Relaxed structures: NiCu

In NiCu, every Cu atom was replaced by Mn or Pt. Each began in the structure of NiCu, and the atoms and the lattice relaxed within its symmetry.

NiPt (R-3m), held on the lattice of NiCu, spin-polarized, relaxed in PBEsol (GPAW):
{"group": "R-3m", "cell": {"a": 2.476, "c": 12.239}, "sites": [["Ni", "3a", 0, 0, 0], ["Pt", "3b", 0, 0, 0.5]]}
